Relaxed structures: TiAuCuIn

Films of TiAuCuIn with (110) faces were cut to different thicknesses. Each has the bulk's composition, and bare surfaces. The in-plane lattice was held at the bulk's, and all atoms relaxed.

TiAuCuIn (F-43m), relaxed in r2SCAN:
{"group": "F-43m", "cell": {"a": 6.427}, "sites": [["Au", "4d", 0.25, 0.25, 0.75], ["Cu", "4c", 0.25, 0.25, 0.25], ["In", "4b", 0, 0, 0.5], ["Ti", "4a", 0, 0, 0]]}

TiAuCuIn (F-43m), relaxed in PBEsol:
{"group": "F-43m", "cell": {"a": 6.387}, "sites": [["Au", "4d", 0.25, 0.25, 0.75], ["Cu", "4c", 0.25, 0.25, 0.25], ["In", "4b", 0, 0, 0.5], ["Ti", "4a", 0, 0, 0]]}

The (110) surface of TiAuCuIn (F-43m), 4.5 Å film, relaxed in r2SCAN:
8
Lattice="6.4271 0 0 0 4.5446 0 0 0 15.2583" pbc="T T F"
Au 1.894 0 6.299
In 6.334 2.272 6.276
Cu 4.598 0 6.469
Ti 3.242 2.272 7.045
Ti 0.028 0 8.213
Cu 1.385 2.272 8.789
In 3.12 0 8.982
Au 5.108 2.272 8.96

The (110) surface of TiAuCuIn (F-43m), 4.5 Å film, relaxed in PBEsol:
8
Lattice="6.3875 0 0 0 4.5166 0 0 0 15.2583" pbc="T T F"
Au 1.875 0 6.321
In 6.309 2.258 6.286
Cu 4.569 0 6.475
Ti 3.216 2.258 7.034
Ti 0.023 0 8.224
Cu 1.375 2.258 8.784
Au 5.068 2.258 8.937
In 3.115 0 8.972

The (110) surface of TiAuCuIn (F-43m), 6.8 Å film, relaxed in r2SCAN:
12
Lattice="6.4271 0 0 0 4.5446 0 0 0 17.5166" pbc="T T F"
In 6.346 2.272 6.184
Cu 4.695 0 6.442
Au 1.717 0 6.504
Ti 3.2 2.272 6.732
Ti 0.08 0 8.758
In 3.308 0 8.758
Cu 1.424 2.272 8.758
Au 5.05 2.272 8.758
Ti 3.2 2.272 10.784
Au 1.717 0 11.013
Cu 4.695 0 11.074
In 6.346 2.272 11.333

The (110) surface of TiAuCuIn (F-43m), 6.8 Å film, relaxed in PBEsol:
12
Lattice="6.3875 0 0 0 4.5166 0 0 0 17.5166" pbc="T T F"
In 6.316 2.258 6.208
Au 1.704 0 6.511
Cu 4.677 0 6.476
Ti 3.178 2.258 6.738
Ti 0.072 0 8.758
In 3.274 0 8.758
Cu 1.416 2.258 8.758
Au 5.006 2.258 8.758
Ti 3.178 2.258 10.779
Au 1.704 0 11.005
Cu 4.677 0 11.041
In 6.316 2.258 11.308

The (110) surface of TiAuCuIn (F-43m), 9.0 Å film, relaxed in r2SCAN:
16
Lattice="6.4271 0 0 0 4.5446 0 0 0 19.7749" pbc="T T F"
In 6.334 2.272 6.072
Au 1.753 0 6.609
Cu 4.679 0 6.564
Ti 3.237 2.272 6.564
Cu 1.452 2.272 8.438
Au 4.93 2.272 8.601
Ti 0.041 0 8.808
In 3.283 0 8.896
In 0.069 2.272 10.879
Ti 3.254 2.272 10.967
Au 1.717 0 11.174
Cu 4.665 0 11.337
Ti 0.023 0 13.211
Cu 1.465 2.272 13.211
Au 4.967 2.272 13.166
In 3.121 0 13.703

The (110) surface of TiAuCuIn (F-43m), 9.0 Å film, relaxed in PBEsol:
16
Lattice="6.3875 0 0 0 4.5166 0 0 0 19.7749" pbc="T T F"
In 6.303 2.258 6.082
Au 1.728 0 6.627
Cu 4.659 0 6.596
Ti 3.211 2.258 6.587
Cu 1.442 2.258 8.451
Au 4.908 2.258 8.595
Ti 0.041 0 8.84
In 3.259 0 8.899
In 0.065 2.258 10.876
Ti 3.235 2.258 10.935
Au 1.714 0 11.18
Cu 4.635 0 11.324
Au 4.921 2.258 13.148
Ti 0.017 0 13.188
Cu 1.465 2.258 13.179
In 3.109 0 13.693
